Relaxed structures: In3GaAsSb3

A uniaxial stress strained In3GaAsSb3 along [010]. Positive strain is tensile. Indices refer to the conventional cell of the ordered crystal (Pmm2). On the tetragonal axes of the simpler crystal in which Ga and In aren't told apart, [010] is of the type <100>. The atoms and the rest of the lattice relaxed, so that the only stress is the imposed one.

In3GaAsSb3 (Pmm2), -0.8% uniaxial strain along [010], relaxed in PBEsol (VASP):
{"group": "Pmm2", "cell": {"a": 4.432, "b": 4.466, "c": 12.677}, "sites": [["As", "1b", 0, 0.5, 0.6121], ["Ga", "1a", 0, 0, 0.5125], ["In", "1a", 0, 0, 0.996], ["In", "1d", 0.5, 0.5, 0.2629], ["In", "1d", 0.5, 0.5, 0.7295], ["Sb", "1b", 0, 0.5, 0.1289], ["Sb", "1c", 0.5, 0, 0.3957], ["Sb", "1c", 0.5, 0, 0.8624]]}

In3GaAsSb3 (Pmm2), +0.8% uniaxial strain along [010], relaxed in PBEsol (VASP):
{"group": "Pmm2", "cell": {"a": 4.454, "b": 4.503, "c": 12.587}, "sites": [["As", "1c", 0.5, 0, 0.3871], ["Ga", "1a", 0, 0, 0.4882], ["In", "1a", 0, 0, 0.0051], ["In", "1d", 0.5, 0.5, 0.2716], ["In", "1d", 0.5, 0.5, 0.7381], ["Sb", "1b", 0, 0.5, 0.1367], ["Sb", "1b", 0, 0.5, 0.6032], ["Sb", "1c", 0.5, 0, 0.8701]]}

In3GaAsSb3 (Pmm2), +1.6% uniaxial strain along [010], relaxed in PBEsol (VASP):
{"group": "Pmm2", "cell": {"a": 4.454, "b": 4.539, "c": 12.531}, "sites": [["As", "1c", 0.5, 0, 0.3869], ["Ga", "1a", 0, 0, 0.4885], ["In", "1a", 0, 0, 0.0054], ["In", "1d", 0.5, 0.5, 0.2719], ["In", "1d", 0.5, 0.5, 0.7384], ["Sb", "1b", 0, 0.5, 0.1364], ["Sb", "1b", 0, 0.5, 0.6028], ["Sb", "1c", 0.5, 0, 0.8698]]}

In3GaAsSb3 (Pmm2), +1.6% uniaxial strain along [010], other dimensions held, relaxed in PBEsol (VASP):
{"group": "Pmm2", "cell": {"a": 4.465, "b": 4.539, "c": 12.623}, "sites": [["As", "1c", 0.5, 0, 0.3868], ["Ga", "1a", 0, 0, 0.4884], ["In", "1a", 0, 0, 0.0052], ["In", "1d", 0.5, 0.5, 0.2716], ["In", "1d", 0.5, 0.5, 0.7384], ["Sb", "1b", 0, 0.5, 0.1365], ["Sb", "1b", 0, 0.5, 0.6031], ["Sb", "1c", 0.5, 0, 0.8699]]}
